Monoclinic CsTlBi2As2I2 from first principles

This crystal was modelled from TlBiAsBr (R3m; itself made from TlBiSe2 by substitution) by replacing Br by I, then making a 2 + 2 superlattice of Tl and Cs (11-20) planes (on the ordered crystal's own axes).

Method
VASP relaxed the cell in PBEsol, with PBE PAW potentials (As, I, Cs_sv, Tl_d, Bi_d), a 450 eV cutoff, Gaussian smearing of 0.02 eV. A copy was also relaxed with the machine-learned potential PET-OMAD-S.

Computing times, on virtual CPUs of a shared server
Method | k-points | One run
PBEsol (VASP) | 4×3×3 | 5.5 min on 4 CPUs
PET-OMAD-S | n/a | under 1 s on 1 CPU
One run is the wall time to compute the 16-atom cell from scratch, at fixed geometry with those k-points, plus any analysis of its bands, orbitals and charges, which differs between methods.

Spin-orbit coupling is left out of the properties listed below, though the crystal holds Bi, I and Tl. The formation energy's elemental references include the I2 molecule.

Structure
The crystal is monoclinic (Pc). Its primitive cell in fractional coordinates:
a, b, c = 7.454, 9.013, 8.573 Å; α, β, γ = 90°, 90°, 105.85°
As 0.2653 0.7942 0.0043
As 0.2628 0.7869 0.4931
As 0.7628 0.7869 0.2569
As 0.7653 0.7942 0.7457
I 0.747 0.2216 0.0043
I 0.737 0.2471 0.4876
I 0.237 0.2471 0.2624
I 0.247 0.2216 0.7457
Cs 0.5127 0.5214 0.9992
Cs 0.0127 0.5214 0.7508
Tl 0.5053 0.5225 0.4968
Tl 0.0053 0.5225 0.2532
Bi 0.9838 0.9517 0.0021
Bi 0.986 0.9546 0.4988
Bi 0.486 0.9546 0.2512
Bi 0.4838 0.9517 0.7479

Properties
Method | Band gap (eV) | Formation energy (eV/atom) | Volume per atom (Å³) | Bulk modulus (GPa)
PBEsol | 0.55 | −0.468 | 34.63 | n/a
PET-OMAD-S | n/a | −0.464 | 34.62 | 28

In PBEsol the gap is indirect. Local-orbital LDA in the program SIESTA disagrees on the formation energy, giving −0.657 eV/atom.

Stability
At 0 K, PET-OMAD-S finds no imaginary vibration at the zone centre.